Relaxed structures: In2GeSiO7

In In2GeSiO7, every In atom was replaced by Al, Ga or Y. Each began in the structure of In2GeSiO7, and the atoms and the lattice relaxed within its symmetry.

Y2GeSiO7 (Cm), held on the lattice of In2GeSiO7, relaxed in PBEsol (VASP):
{"group": "Cm", "cell": {"a": 6.6, "b": 8.77, "c": 4.848, "beta": 102.0}, "sites": [["Ge", "2a", 0.2607, 0.5, 0.5883], ["O", "2a", 0.0223, 0, 0.5597], ["O", "2a", 0.1251, 0.5, 0.2449], ["O", "2a", 0.414, 0, 0.7008], ["O", "4b", 0.2348, 0.1502, 0.2273], ["O", "4b", 0.2454, 0.3292, 0.7634], ["Si", "2a", 0.2265, 0, 0.4239], ["Y", "4b", 0.4955, 0.1981, 0.0005]]}
